Relaxed structures: BaMoO3

In BaMoO3, one Mo atom in 8 was replaced by Si, Ca or Se. All runs used one cell of 40 atoms, in which the atoms and the lattice relaxed.

BaMoO3 (Pm-3m), relaxed in r2SCAN+D3(BJ) (our DFT code):
{"group": "Pm-3m", "cell": {"a": 4.026}, "sites": [["Ba", "1a", 0, 0, 0], ["Mo", "1b", 0.5, 0.5, 0.5], ["O", "3c", 0, 0.5, 0.5]]}

Si substituting for Mo in BaMoO3 (Pm-3m), 1 in 8, relaxed in r2SCAN (our DFT code):
{"group": "Pm-3m", "cell": {"a": 8.018}, "sites": [["Ba", "8g", 0.247, 0.247, 0.247], ["Mo", "1b", 0.5, 0.5, 0.5], ["Mo", "3c", 0, 0.5, 0.5], ["Mo", "3d", 0, 0, 0.5], ["O", "6e", 0, 0, 0.2321], ["O", "6f", 0.2497, 0.5, 0.5], ["O", "12h", 0, 0.2479, 0.5], ["Si", "1a", 0, 0, 0]]}

Si substituting for Mo in BaMoO3 (Pm-3m), 1 in 8, relaxed in PBEsol (our DFT code):
{"group": "Pm-3m", "cell": {"a": 7.962}, "sites": [["Ba", "8g", 0.2474, 0.2474, 0.2474], ["Mo", "1b", 0.5, 0.5, 0.5], ["Mo", "3c", 0, 0.5, 0.5], ["Mo", "3d", 0, 0, 0.5], ["O", "6e", 0, 0, 0.2333], ["O", "6f", 0.2497, 0.5, 0.5], ["O", "12h", 0, 0.248, 0.5], ["Si", "1a", 0, 0, 0]]}

Si substituting for Mo in BaMoO3 (Pm-3m), 1 in 8, relaxed in r2SCAN+D3(BJ) (our DFT code):
{"group": "Pm-3m", "cell": {"a": 7.996}, "sites": [["Ba", "8g", 0.247, 0.247, 0.247], ["Mo", "1b", 0.5, 0.5, 0.5], ["Mo", "3c", 0, 0.5, 0.5], ["Mo", "3d", 0, 0, 0.5], ["O", "6e", 0, 0, 0.2322], ["O", "6f", 0.2496, 0.5, 0.5], ["O", "12h", 0, 0.2479, 0.5], ["Si", "1a", 0, 0, 0]]}

Si substituting for Mo in BaMoO3 (Pm-3m), 1 in 8, relaxed in HSE06 (our DFT code):
{"group": "Pm-3m", "cell": {"a": 7.973}, "sites": [["Ba", "8g", 0.2472, 0.2472, 0.2472], ["Mo", "1b", 0.5, 0.5, 0.5], ["Mo", "3c", 0, 0.5, 0.5], ["Mo", "3d", 0, 0, 0.5], ["O", "6e", 0, 0, 0.233], ["O", "6f", 0.2494, 0.5, 0.5], ["O", "12h", 0, 0.2472, 0.5], ["Si", "1a", 0, 0, 0]]}

Si substituting for Mo in BaMoO3 (Pm-3m), 1 in 8, relaxed in rev-vdW-DF2 (CP2K):
{"group": "Pm-3m", "cell": {"a": 8.085}, "sites": [["Ba", "8g", 0.2473, 0.2473, 0.2473], ["Mo", "1b", 0.5, 0.5, 0.5], ["Mo", "3c", 0, 0.5, 0.5], ["Mo", "3d", 0, 0, 0.5], ["O", "6e", 0, 0, 0.2326], ["O", "6f", 0.2496, 0.5, 0.5], ["O", "12h", 0, 0.2479, 0.5], ["Si", "1a", 0, 0, 0]]}

Ca substituting for Mo in BaMoO3 (Pm-3m), 1 in 8, relaxed in r2SCAN (our DFT code):
{"group": "Pm-3m", "cell": {"a": 8.143}, "sites": [["Ba", "8g", 0.2489, 0.2489, 0.2489], ["Ca", "1a", 0, 0, 0], ["Mo", "1b", 0.5, 0.5, 0.5], ["Mo", "3c", 0, 0.5, 0.5], ["Mo", "3d", 0, 0, 0.5], ["O", "6e", 0, 0, 0.2675], ["O", "6f", 0.2496, 0.5, 0.5], ["O", "12h", 0, 0.2497, 0.5]]}

Ca substituting for Mo in BaMoO3 (Pm-3m), 1 in 8, relaxed in PBEsol (our DFT code):
{"group": "Pm-3m", "cell": {"a": 8.084}, "sites": [["Ba", "8g", 0.2487, 0.2487, 0.2487], ["Ca", "1a", 0, 0, 0], ["Mo", "1b", 0.5, 0.5, 0.5], ["Mo", "3c", 0, 0.5, 0.5], ["Mo", "3d", 0, 0, 0.5], ["O", "6e", 0, 0, 0.2662], ["O", "6f", 0.2499, 0.5, 0.5], ["O", "12h", 0, 0.2498, 0.5]]}

Ca substituting for Mo in BaMoO3 (Pm-3m), 1 in 8, relaxed in r2SCAN+D3(BJ) (our DFT code):
{"group": "Pm-3m", "cell": {"a": 8.12}, "sites": [["Ba", "8g", 0.2489, 0.2489, 0.2489], ["Ca", "1a", 0, 0, 0], ["Mo", "1b", 0.5, 0.5, 0.5], ["Mo", "3c", 0, 0.5, 0.5], ["Mo", "3d", 0, 0, 0.5], ["O", "6e", 0, 0, 0.2672], ["O", "6f", 0.2497, 0.5, 0.5], ["O", "12h", 0, 0.2497, 0.5]]}

Ca substituting for Mo in BaMoO3 (Pm-3m), 1 in 8, relaxed in HSE06 (our DFT code):
{"group": "Pm-3m", "cell": {"a": 8.104}, "sites": [["Ba", "8g", 0.2494, 0.2494, 0.2494], ["Ca", "1a", 0, 0, 0], ["Mo", "1b", 0.5, 0.5, 0.5], ["Mo", "3c", 0, 0.5, 0.5], ["Mo", "3d", 0, 0, 0.5], ["O", "6e", 0, 0, 0.2686], ["O", "6f", 0.2489, 0.5, 0.5], ["O", "12h", 0, 0.2496, 0.5]]}

Ca substituting for Mo in BaMoO3 (Pm-3m), 1 in 8, relaxed in rev-vdW-DF2 (CP2K):
{"group": "Pm-3m", "cell": {"a": 8.204}, "sites": [["Ba", "8g", 0.2489, 0.2489, 0.2489], ["Ca", "1a", 0, 0, 0], ["Mo", "1b", 0.5, 0.5, 0.5], ["Mo", "3c", 0, 0.5, 0.5], ["Mo", "3d", 0, 0, 0.5], ["O", "6e", 0, 0, 0.2666], ["O", "6f", 0.2498, 0.5, 0.5], ["O", "12h", 0, 0.2498, 0.5]]}

Se substituting for Mo in BaMoO3 (Pm-3m), 1 in 8, relaxed in r2SCAN (our DFT code) (doubtful: the cell's symmetry or starting geometry may have kept it from a lower structure):
{"group": "Pm-3m", "cell": {"a": 8.094}, "sites": [["Ba", "8g", 0.2499, 0.2499, 0.2499], ["Mo", "1b", 0.5, 0.5, 0.5], ["Mo", "3c", 0, 0.5, 0.5], ["Mo", "3d", 0, 0, 0.5], ["O", "6e", 0, 0, 0.25], ["O", "6f", 0.2494, 0.5, 0.5], ["O", "12h", 0, 0.2476, 0.5], ["Se", "1a", 0, 0, 0]]}

Se substituting for Mo in BaMoO3 (Pm-3m), 1 in 8, relaxed in PBEsol (our DFT code) (doubtful: the cell's symmetry or starting geometry may have kept it from a lower structure):
{"group": "Pm-3m", "cell": {"a": 8.037}, "sites": [["Ba", "8g", 0.25, 0.25, 0.25], ["Mo", "1b", 0.5, 0.5, 0.5], ["Mo", "3c", 0, 0.5, 0.5], ["Mo", "3d", 0, 0, 0.5], ["O", "6e", 0, 0, 0.2502], ["O", "6f", 0.2496, 0.5, 0.5], ["O", "12h", 0, 0.248, 0.5], ["Se", "1a", 0, 0, 0]]}

Se substituting for Mo in BaMoO3 (Pm-3m), 1 in 8, relaxed in r2SCAN+D3(BJ) (our DFT code) (doubtful: the cell's symmetry or starting geometry may have kept it from a lower structure):
{"group": "Pm-3m", "cell": {"a": 8.071}, "sites": [["Ba", "8g", 0.2498, 0.2498, 0.2498], ["Mo", "1b", 0.5, 0.5, 0.5], ["Mo", "3c", 0, 0.5, 0.5], ["Mo", "3d", 0, 0, 0.5], ["O", "6e", 0, 0, 0.2498], ["O", "6f", 0.2494, 0.5, 0.5], ["O", "12h", 0, 0.2477, 0.5], ["Se", "1a", 0, 0, 0]]}

Se substituting for Mo in BaMoO3 (Pm-3m), 1 in 8, relaxed in HSE06 (our DFT code) (doubtful: the cell's symmetry or starting geometry may have kept it from a lower structure):
{"group": "Pm-3m", "cell": {"a": 8.047}, "sites": [["Ba", "8g", 0.2505, 0.2505, 0.2505], ["Mo", "1b", 0.5, 0.5, 0.5], ["Mo", "3c", 0, 0.5, 0.5], ["Mo", "3d", 0, 0, 0.5], ["O", "6e", 0, 0, 0.2498], ["O", "6f", 0.2483, 0.5, 0.5], ["O", "12h", 0, 0.2461, 0.5], ["Se", "1a", 0, 0, 0]]}

Se substituting for Mo in BaMoO3 (Pm-3m), 1 in 8, relaxed in rev-vdW-DF2 (CP2K) (doubtful: the cell's symmetry or starting geometry may have kept it from a lower structure):
{"group": "Pm-3m", "cell": {"a": 8.164}, "sites": [["Ba", "8g", 0.2497, 0.2497, 0.2497], ["Mo", "1b", 0.5, 0.5, 0.5], ["Mo", "3c", 0, 0.5, 0.5], ["Mo", "3d", 0, 0, 0.5], ["O", "6e", 0, 0, 0.2516], ["O", "6f", 0.2495, 0.5, 0.5], ["O", "12h", 0, 0.2478, 0.5], ["Se", "1a", 0, 0, 0]]}
